Relaxed structures: SiO2

One point defect at a time was put into SiO2: O vacancy; Si vacancy; O interstitial. The perfect cell has 24 atoms. Its lattice was held, and the atoms relaxed.

A neutral O vacancy in SiO2 (P42/mnm), 24-atom cell, relaxed in PBEsol (VASP):
{"group": "Imm2", "cell": {"a": 5.931, "b": 10.734, "c": 5.931}, "sites": [["O", "2a", 0, 0, 0.2996], ["O", "2b", 0, 0.5, 0.3061], ["O", "2b", 0, 0.5, 0.6935], ["O", "4d", 0, 0.2473, 0.3069], ["O", "4d", 0, 0.2515, 0.6954], ["O", "8e", 0.1935, 0.1242, 0.9925], ["O", "8e", 0.1943, 0.3761, 0.0037], ["Si", "2a", 0, 0, 0.0013], ["Si", "2b", 0, 0.5, 0.0007], ["Si", "4d", 0, 0.1191, 0.5082], ["Si", "4d", 0, 0.2502, 0.0015], ["Si", "4d", 0, 0.3742, 0.4978]]}

A neutral Si vacancy in SiO2 (P42/mnm), 24-atom cell, spin-polarized, relaxed in PBEsol (VASP):
{"group": "Immm", "cell": {"a": 5.931, "b": 5.931, "c": 10.734}, "sites": [["O", "4e", 0.195, 0, 0], ["O", "4f", 0.1857, 0, 0.5], ["O", "8l", 0, 0.2912, 0.1347], ["O", "8l", 0, 0.3066, 0.3748], ["O", "8m", 0.1969, 0, 0.2524], ["Si", "2b", 0, 0.5, 0.5], ["Si", "4i", 0, 0, 0.1245], ["Si", "4i", 0, 0, 0.3754], ["Si", "4j", 0, 0.5, 0.2427]]}

A neutral O interstitial in SiO2 (P42/mnm), 24-atom cell, relaxed in PBEsol (VASP):
25
Lattice="-4.194 4.194 0 -4.194 -4.194 0 4.194 0 5.3668" pbc="T T T"
O -4.459 -2.979 0.829
Si -2.055 -2.122 1.315
O -3.337 -0.821 1.316
O -4.964 0.81 1.317
O -3.423 3.391 1.332
Si -2.21 2.153 1.354
O -1.229 0.661 1.713
Si -4.172 0.001 2.631
O -1.284 2.917 2.635
O -2.888 -2.965 2.656
O -1.232 -1.375 2.705
Si 0.014 -0.052 2.747
O -3.019 1.367 2.729
O -3.345 -0.873 3.922
O -0.803 -3.448 3.955
Si -2.048 -2.168 4.01
O -0.733 0.829 4.033
Si -2.021 2.11 3.999
O 0.848 -0.83 4.059
Si -4.064 -0.065 5.22
O -1.375 -1.197 5.337
O -2.693 1.219 5.263
Si 0.005 -0.021 5.364
O 1.308 1.28 5.364
O -1.214 2.947 5.353
